Relaxed structures: Mg4RuAg3

In Mg4RuAg3, every Ag atom was replaced by Cu, Zn or Au. Each began in the structure of Mg4RuAg3, and the atoms and the lattice relaxed within its symmetry.

Mg4RuAg3 (P4/mmm), unstable to distortion according to a learned potential, relaxed in BEEF-vdW (VASP):
{"group": "P4/mmm", "cell": {"a": 3.291, "c": 13.372}, "sites": [["Ag", "1d", 0.5, 0.5, 0.5], ["Ag", "2h", 0.5, 0.5, 0.2386], ["Mg", "2g", 0, 0, 0.1081], ["Mg", "2g", 0, 0, 0.3709], ["Ru", "1c", 0.5, 0.5, 0]]}

Mg4RuCu3 (P4/mmm), unstable to distortion according to a learned potential, relaxed in r2SCAN (VASP):
{"group": "P4/mmm", "cell": {"a": 3.135, "c": 12.29}, "sites": [["Cu", "1d", 0.5, 0.5, 0.5], ["Cu", "2h", 0.5, 0.5, 0.2458], ["Mg", "2g", 0, 0, 0.1215], ["Mg", "2g", 0, 0, 0.3742], ["Ru", "1c", 0.5, 0.5, 0]]}

Mg4RuCu3 (P4/mmm), unstable to distortion according to a learned potential, relaxed in PBEsol (GPAW):
{"group": "P4/mmm", "cell": {"a": 3.128, "c": 12.293}, "sites": [["Cu", "1d", 0.5, 0.5, 0.5], ["Cu", "2h", 0.5, 0.5, 0.2456], ["Mg", "2g", 0, 0, 0.1219], ["Mg", "2g", 0, 0, 0.3741], ["Ru", "1c", 0.5, 0.5, 0]]}

Mg4RuCu3 (P4/mmm), unstable to distortion according to a learned potential, relaxed in BEEF-vdW (VASP):
{"group": "P4/mmm", "cell": {"a": 3.191, "c": 12.518}, "sites": [["Cu", "1d", 0.5, 0.5, 0.5], ["Cu", "2h", 0.5, 0.5, 0.2447], ["Mg", "2g", 0, 0, 0.1202], ["Mg", "2g", 0, 0, 0.3738], ["Ru", "1c", 0.5, 0.5, 0]]}

Mg4RuZn3 (P4/mmm), relaxed in PBEsol (GPAW):
{"group": "P4/mmm", "cell": {"a": 3.299, "c": 12.187}, "sites": [["Mg", "2g", 0, 0, 0.1112], ["Mg", "2g", 0, 0, 0.3706], ["Ru", "1c", 0.5, 0.5, 0], ["Zn", "1d", 0.5, 0.5, 0.5], ["Zn", "2h", 0.5, 0.5, 0.2312]]}

Mg4RuZn3 (P4/mmm), relaxed in BEEF-vdW (VASP):
{"group": "P4/mmm", "cell": {"a": 3.363, "c": 12.469}, "sites": [["Mg", "2g", 0, 0, 0.1099], ["Mg", "2g", 0, 0, 0.3703], ["Ru", "1c", 0.5, 0.5, 0], ["Zn", "1d", 0.5, 0.5, 0.5], ["Zn", "2h", 0.5, 0.5, 0.2309]]}

Mg4RuAu3 (P4/mmm), unstable to distortion according to a learned potential, relaxed in PBEsol (GPAW):
{"group": "P4/mmm", "cell": {"a": 3.237, "c": 12.697}, "sites": [["Au", "1d", 0.5, 0.5, 0.5], ["Au", "2h", 0.5, 0.5, 0.2402], ["Mg", "2g", 0, 0, 0.1131], ["Mg", "2g", 0, 0, 0.371], ["Ru", "1c", 0.5, 0.5, 0]]}

Mg4RuAu3 (P4/mmm), unstable to distortion according to a learned potential, relaxed in BEEF-vdW (VASP):
{"group": "P4/mmm", "cell": {"a": 3.304, "c": 12.963}, "sites": [["Au", "1d", 0.5, 0.5, 0.5], ["Au", "2h", 0.5, 0.5, 0.2396], ["Mg", "2g", 0, 0, 0.1115], ["Mg", "2g", 0, 0, 0.371], ["Ru", "1c", 0.5, 0.5, 0]]}

Mg4RuCu3 (P4/mmm), held on the lattice of Mg4RuAg3, relaxed in r2SCAN (VASP):
{"group": "P4/mmm", "cell": {"a": 3.228, "c": 13.168}, "sites": [["Cu", "1d", 0.5, 0.5, 0.5], ["Cu", "2h", 0.5, 0.5, 0.2389], ["Mg", "2g", 0, 0, 0.1157], ["Mg", "2g", 0, 0, 0.3722], ["Ru", "1c", 0.5, 0.5, 0]]}

Mg4RuCu3 (P4/mmm), held on the lattice of Mg4RuAg3, relaxed in PBEsol (GPAW):
{"group": "P4/mmm", "cell": {"a": 3.212, "c": 13.102}, "sites": [["Cu", "1d", 0.5, 0.5, 0.5], ["Cu", "2h", 0.5, 0.5, 0.2406], ["Mg", "2g", 0, 0, 0.117], ["Mg", "2g", 0, 0, 0.3726], ["Ru", "1c", 0.5, 0.5, 0]]}

Mg4RuCu3 (P4/mmm), held on the lattice of Mg4RuAg3, relaxed in BEEF-vdW (VASP):
{"group": "P4/mmm", "cell": {"a": 3.291, "c": 13.372}, "sites": [["Cu", "1d", 0.5, 0.5, 0.5], ["Cu", "2h", 0.5, 0.5, 0.2386], ["Mg", "2g", 0, 0, 0.1144], ["Mg", "2g", 0, 0, 0.3722], ["Ru", "1c", 0.5, 0.5, 0]]}
